Relaxed structures: Al5NAs3Sb

In Al5NAs3Sb, a fraction x of the As atoms was replaced by P. Every composition used one cell of 10 atoms with 3 of these sites, and the atoms and the lattice relaxed.

Al5NAs3Sb (Cm), relaxed in PBEsol (our DFT code):
{"group": "Cm", "cell": {"a": 20.43, "b": 3.865, "c": 5.416, "beta": 105.26}, "sites": [["Al", "2a", 0.0224, 0, 0.086], ["Al", "2a", 0.107, 0.5, 0.5158], ["Al", "2a", 0.1798, 0, 0.1978], ["Al", "2a", 0.3002, 0.5, 0.8165], ["Al", "2a", 0.3911, 0, 0.404], ["As", "2a", 0.1925, 0.5, 0.9373], ["As", "2a", 0.2874, 0, 0.5387], ["As", "2a", 0.4066, 0.5, 0.1547], ["N", "2a", 0.1051, 0, 0.3489], ["Sb", "2a", 0.0079, 0.5, 0.7503]]}

Al5NAs3Sb (Cm), relaxed in HSE06 (our DFT code):
{"group": "Cm", "cell": {"a": 20.41, "b": 3.891, "c": 5.419, "beta": 105.26}, "sites": [["Al", "2a", 0.1085, 0.5, 0.5984], ["Al", "2a", 0.1995, 0, 0.1853], ["Al", "2a", 0.3199, 0.5, 0.8012], ["Al", "2a", 0.3937, 0, 0.478], ["Al", "2a", 0.4778, 0.5, 0.9196], ["As", "2a", 0.0937, 0, 0.8444], ["As", "2a", 0.212, 0.5, 0.4604], ["As", "2a", 0.3068, 0, 0.061], ["N", "2a", 0.3953, 0.5, 0.6547], ["Sb", "2a", 0.4927, 0, 0.2471]]}

Al5NAs3Sb (Cm), relaxed in vdW-DF-C09 (SIESTA):
{"group": "Cm", "cell": {"a": 20.575, "b": 3.907, "c": 5.458, "beta": 105.26}, "sites": [["Al", "2a", 0.0222, 0, 0.0829], ["Al", "2a", 0.1068, 0.5, 0.5186], ["Al", "2a", 0.18, 0, 0.1971], ["Al", "2a", 0.3004, 0.5, 0.8158], ["Al", "2a", 0.3911, 0, 0.4037], ["As", "2a", 0.1929, 0.5, 0.9383], ["As", "2a", 0.2874, 0, 0.5386], ["As", "2a", 0.4066, 0.5, 0.1549], ["N", "2a", 0.105, 0, 0.3491], ["Sb", "2a", 0.0077, 0.5, 0.7511]]}

Al5NAs2PSb (Cm), relaxed in PBEsol (our DFT code):
{"group": "Cm", "cell": {"a": 20.245, "b": 3.83, "c": 5.39, "beta": 105.34}, "sites": [["Al", "2a", 0.0228, 0, 0.0893], ["Al", "2a", 0.1073, 0.5, 0.5184], ["Al", "2a", 0.1829, 0, 0.2062], ["Al", "2a", 0.2998, 0.5, 0.8027], ["Al", "2a", 0.3877, 0, 0.4019], ["As", "2a", 0.1938, 0.5, 0.9398], ["As", "2a", 0.4051, 0.5, 0.1515], ["N", "2a", 0.1065, 0, 0.3523], ["P", "2a", 0.2877, 0, 0.5401], ["Sb", "2a", 0.0065, 0.5, 0.7477]]}

Al5NAs2PSb (Cm), relaxed in HSE06 (our DFT code):
{"group": "Cm", "cell": {"a": 20.223, "b": 3.859, "c": 5.386, "beta": 105.33}, "sites": [["Al", "2a", 0.0225, 0, 0.0831], ["Al", "2a", 0.1065, 0.5, 0.5242], ["Al", "2a", 0.1831, 0, 0.2067], ["Al", "2a", 0.3002, 0.5, 0.8012], ["Al", "2a", 0.3882, 0, 0.4001], ["As", "2a", 0.1945, 0.5, 0.9414], ["As", "2a", 0.4049, 0.5, 0.1528], ["N", "2a", 0.106, 0, 0.3487], ["P", "2a", 0.2882, 0, 0.5408], ["Sb", "2a", 0.0059, 0.5, 0.751]]}

Al5NAs2PSb (Cm), relaxed in vdW-DF-C09 (SIESTA):
{"group": "Cm", "cell": {"a": 20.383, "b": 3.871, "c": 5.432, "beta": 105.36}, "sites": [["Al", "2a", 0.0225, 0, 0.0858], ["Al", "2a", 0.1071, 0.5, 0.5211], ["Al", "2a", 0.1831, 0, 0.2053], ["Al", "2a", 0.3, 0.5, 0.8022], ["Al", "2a", 0.3877, 0, 0.4017], ["As", "2a", 0.1942, 0.5, 0.9408], ["As", "2a", 0.4052, 0.5, 0.1521], ["N", "2a", 0.1063, 0, 0.3524], ["P", "2a", 0.2876, 0, 0.5402], ["Sb", "2a", 0.0063, 0.5, 0.7483]]}

Al5NAsP2Sb (Cm), relaxed in PBEsol (our DFT code):
{"group": "Cm", "cell": {"a": 20.095, "b": 3.79, "c": 5.356, "beta": 105.33}, "sites": [["Al", "2a", 0.0195, 0, 0.0945], ["Al", "2a", 0.1103, 0.5, 0.5237], ["Al", "2a", 0.1797, 0, 0.1856], ["Al", "2a", 0.2999, 0.5, 0.8233], ["Al", "2a", 0.3912, 0, 0.3941], ["As", "2a", 0.2873, 0, 0.5367], ["N", "2a", 0.1059, 0, 0.3503], ["P", "2a", 0.1932, 0.5, 0.9369], ["P", "2a", 0.4049, 0.5, 0.1542], ["Sb", "2a", 0.0082, 0.5, 0.7506]]}

Al5NAsP2Sb (Cm), relaxed in HSE06 (our DFT code):
{"group": "Cm", "cell": {"a": 20.064, "b": 3.825, "c": 5.349, "beta": 105.3}, "sites": [["Al", "2a", 0.1083, 0.5, 0.6079], ["Al", "2a", 0.1997, 0, 0.1781], ["Al", "2a", 0.3199, 0.5, 0.813], ["Al", "2a", 0.3908, 0, 0.4708], ["Al", "2a", 0.4807, 0.5, 0.9132], ["As", "2a", 0.212, 0.5, 0.4617], ["N", "2a", 0.3946, 0.5, 0.653], ["P", "2a", 0.0952, 0, 0.8446], ["P", "2a", 0.3062, 0, 0.0612], ["Sb", "2a", 0.4927, 0, 0.2464]]}

Al5NP3Sb (Cm), relaxed in PBEsol (our DFT code):
{"group": "Cm", "cell": {"a": 19.94, "b": 3.746, "c": 5.335, "beta": 105.39}, "sites": [["Al", "2a", 0.0197, 0, 0.0999], ["Al", "2a", 0.1108, 0.5, 0.5262], ["Al", "2a", 0.183, 0, 0.1943], ["Al", "2a", 0.2994, 0.5, 0.8095], ["Al", "2a", 0.3877, 0, 0.3921], ["N", "2a", 0.1073, 0, 0.3536], ["P", "2a", 0.1945, 0.5, 0.939], ["P", "2a", 0.2876, 0, 0.5377], ["P", "2a", 0.4033, 0.5, 0.1504], ["Sb", "2a", 0.0067, 0.5, 0.7473]]}

Al5NP3Sb (Cm), relaxed in HSE06 (our DFT code):
{"group": "Cm", "cell": {"a": 19.894, "b": 3.794, "c": 5.315, "beta": 105.34}, "sites": [["Al", "2a", 0.1116, 0.5, 0.6093], ["Al", "2a", 0.1999, 0, 0.1918], ["Al", "2a", 0.3169, 0.5, 0.8051], ["Al", "2a", 0.3906, 0, 0.4686], ["Al", "2a", 0.4804, 0.5, 0.9099], ["N", "2a", 0.3934, 0.5, 0.6497], ["P", "2a", 0.0966, 0, 0.8475], ["P", "2a", 0.2118, 0.5, 0.4607], ["P", "2a", 0.3048, 0, 0.059], ["Sb", "2a", 0.4941, 0, 0.2485]]}

Al5NP3Sb (Cm), relaxed in vdW-DF-C09 (SIESTA):
{"group": "Cm", "cell": {"a": 20.063, "b": 3.794, "c": 5.366, "beta": 105.4}, "sites": [["Al", "2a", 0.0195, 0, 0.0947], ["Al", "2a", 0.1104, 0.5, 0.5288], ["Al", "2a", 0.183, 0, 0.1933], ["Al", "2a", 0.2998, 0.5, 0.809], ["Al", "2a", 0.3878, 0, 0.3922], ["N", "2a", 0.107, 0, 0.3538], ["P", "2a", 0.1949, 0.5, 0.9405], ["P", "2a", 0.2875, 0, 0.5381], ["P", "2a", 0.4035, 0.5, 0.1513], ["Sb", "2a", 0.0066, 0.5, 0.7484]]}
